Relaxed structures: Sr2Au3Ga

One point defect at a time was put into Sr2Au3Ga: Au-on-Ga antisite; Au vacancy (next to 3 Au); Au vacancy (next to 1 Au and 2 Ga). The perfect cell has 24 atoms. Its lattice was held, and the atoms relaxed.

A neutral Au-on-Ga antisite in Sr2Au3Ga (Pmm2), 24-atom cell, relaxed in r2SCAN:
{"group": "Fmm2", "cell": {"a": 9.281, "b": 16.067, "c": 16.196}, "sites": [["Au", "4a", 0, 0, 0.0479], ["Au", "4a", 0, 0, 0.2207], ["Au", "4a", 0, 0, 0.5599], ["Au", "8b", 0.25, 0.25, 0.2872], ["Au", "8b", 0.25, 0.25, 0.4613], ["Au", "8c", 0, 0.2458, 0.56], ["Au", "8d", 0.2328, 0, 0.7917], ["Au", "8d", 0.2402, 0, 0.4601], ["Ga", "4a", 0, 0, 0.7146], ["Ga", "8c", 0, 0.2384, 0.7193], ["Sr", "8c", 0, 0.126, 0.3816], ["Sr", "8c", 0, 0.1265, 0.8881], ["Sr", "16e", 0.2417, 0.1246, 0.1267]]}

A neutral Au-on-Ga antisite in Sr2Au3Ga (Pmm2), 24-atom cell, relaxed in PBEsol:
{"group": "Fmm2", "cell": {"a": 9.21, "b": 15.768, "c": 16.074}, "sites": [["Au", "4a", 0, 0, 0.048], ["Au", "4a", 0, 0, 0.2201], ["Au", "4a", 0, 0, 0.5591], ["Au", "8b", 0.25, 0.25, 0.2882], ["Au", "8b", 0.25, 0.25, 0.4614], ["Au", "8c", 0, 0.2441, 0.5592], ["Au", "8d", 0.2339, 0, 0.7921], ["Au", "8d", 0.2412, 0, 0.4605], ["Ga", "4a", 0, 0, 0.7146], ["Ga", "8c", 0, 0.237, 0.7189], ["Sr", "8c", 0, 0.1256, 0.3815], ["Sr", "8c", 0, 0.1264, 0.8888], ["Sr", "16e", 0.2404, 0.1245, 0.1264]]}

A neutral Au vacancy (next to 3 Au) in Sr2Au3Ga (Pmm2), 24-atom cell, relaxed in r2SCAN:
{"group": "Fmm2", "cell": {"a": 9.281, "b": 16.067, "c": 16.196}, "sites": [["Au", "4a", 0, 0, 0.0382], ["Au", "4a", 0, 0, 0.2094], ["Au", "4a", 0, 0, 0.5378], ["Au", "8b", 0.25, 0.25, 0.3094], ["Au", "8c", 0, 0.2482, 0.0372], ["Au", "8c", 0, 0.2492, 0.2104], ["Au", "8d", 0.2491, 0, 0.308], ["Ga", "8b", 0.25, 0.25, 0.4693], ["Ga", "8d", 0.248, 0, 0.97], ["Sr", "8c", 0, 0.1238, 0.8743], ["Sr", "8c", 0, 0.1263, 0.3741], ["Sr", "16e", 0.2462, 0.1249, 0.6367]]}

A neutral Au vacancy (next to 3 Au) in Sr2Au3Ga (Pmm2), 24-atom cell, relaxed in PBEsol:
{"group": "Fmm2", "cell": {"a": 9.21, "b": 15.768, "c": 16.074}, "sites": [["Au", "4a", 0, 0, 0.0391], ["Au", "4a", 0, 0, 0.2096], ["Au", "4a", 0, 0, 0.5381], ["Au", "8b", 0.25, 0.25, 0.3086], ["Au", "8c", 0, 0.2477, 0.0379], ["Au", "8c", 0, 0.2478, 0.2104], ["Au", "8d", 0.2485, 0, 0.3077], ["Ga", "8b", 0.25, 0.25, 0.469], ["Ga", "8d", 0.2477, 0, 0.9696], ["Sr", "8c", 0, 0.1238, 0.8735], ["Sr", "8c", 0, 0.1263, 0.374], ["Sr", "16e", 0.2454, 0.1249, 0.6374]]}

A neutral Au vacancy (next to 1 Au and 2 Ga) in Sr2Au3Ga (Pmm2), 24-atom cell, relaxed in r2SCAN:
{"group": "Fmm2", "cell": {"a": 9.281, "b": 16.067, "c": 16.196}, "sites": [["Au", "4a", 0, 0, 0.0361], ["Au", "4a", 0, 0, 0.2085], ["Au", "4a", 0, 0, 0.7127], ["Au", "8b", 0.25, 0.25, 0.3092], ["Au", "8c", 0, 0.2484, 0.2106], ["Au", "8c", 0, 0.2486, 0.0374], ["Au", "8d", 0.2442, 0, 0.3094], ["Ga", "8b", 0.25, 0.25, 0.4692], ["Ga", "8d", 0.2485, 0, 0.4689], ["Sr", "8c", 0, 0.1251, 0.377], ["Sr", "8c", 0, 0.1265, 0.8732], ["Sr", "16e", 0.2482, 0.1258, 0.6359]]}

A neutral Au vacancy (next to 1 Au and 2 Ga) in Sr2Au3Ga (Pmm2), 24-atom cell, relaxed in PBEsol:
{"group": "Fmm2", "cell": {"a": 9.21, "b": 15.768, "c": 16.074}, "sites": [["Au", "4a", 0, 0, 0.0376], ["Au", "4a", 0, 0, 0.2091], ["Au", "4a", 0, 0, 0.7126], ["Au", "8b", 0.25, 0.25, 0.3084], ["Au", "8c", 0, 0.2475, 0.038], ["Au", "8c", 0, 0.2483, 0.2106], ["Au", "8d", 0.2448, 0, 0.3087], ["Ga", "8b", 0.25, 0.25, 0.4688], ["Ga", "8d", 0.2482, 0, 0.469], ["Sr", "8c", 0, 0.1253, 0.3762], ["Sr", "8c", 0, 0.1263, 0.8727], ["Sr", "16e", 0.2478, 0.1257, 0.6366]]}
